Orthorhombic Ta3MoWC5 from first principles

This crystal was derived from Ta3Mo2C5 (Immm; itself made from TaC by substitution) by replacing 50% of the Mo by W in an ordered pattern.

PBE: plane-wave DFT, gave the structure
PET-MAD-S 1.6: machine-learned potential, relaxed for itself
r2SCAN: meta-GGA DFT, relaxed for itself

Computing times, on virtual CPUs of a shared Intel Xeon (Granite Rapids) server
Method | k-points | One run
PBE | 9×9×9 | 2.3 min on 1 CPU
r2SCAN | 9×9×9 | 4.7 min on 1 CPU
PET-MAD-S 1.6 | n/a | under 1 s on 1 CPU
One run is the wall time to compute the 10-atom cell from scratch, at fixed geometry with those k-points, plus any analysis of its bands, orbitals and charges, which differs between methods.

A machine-learned potential finds that this structure, once disturbed, distorts and gains at least 8 meV per atom. The density of states is a broadened average over interpolated bands, and can be 20% or more from the value at the Fermi level itself. The formation energy's elemental references include diamond-cubic C.

The crystal is orthorhombic (Imm2). Its primitive cell in extended XYZ format, in Å:
10
Lattice="0 0 -3.1257 0 -4.4346 0 -7.8684 2.2173 1.5629" pbc="T T T"
C -3.15 0 -1.563
C -1.564 -2.217 0
C -0.023 0 -1.563
C -6.3 0 -1.563
C -4.707 -2.217 0
W -1.599 0 0
Mo -6.271 -2.217 -1.563
Ta -3.131 -2.217 -1.563
Ta -7.857 0 0
Ta -4.741 0 0

Formation energy (eV/atom): PBE gives −0.333, PET-MAD-S 1.6 gives −0.376, r2SCAN gives −0.378
Volume per atom (Å³): PBE gives 10.91, PET-MAD-S 1.6 gives 10.79, r2SCAN gives 10.82
Bulk modulus (GPa): PBE gives 333
Density of states within 0.4 eV of E_F (states/eV per atom): PBE gives 0.43, r2SCAN gives 0.41
Shear modulus (GPa): PBE gives 196

It has no band gap in PBE, and the states at the Fermi level are mainly Ta d, Mo d and W d.

At 0 K, PBE finds no imaginary vibration at the zone centre, though PET-MAD-S 1.6 finds it unstable, with imaginary vibration at the zone centre (down to 119i cm⁻¹).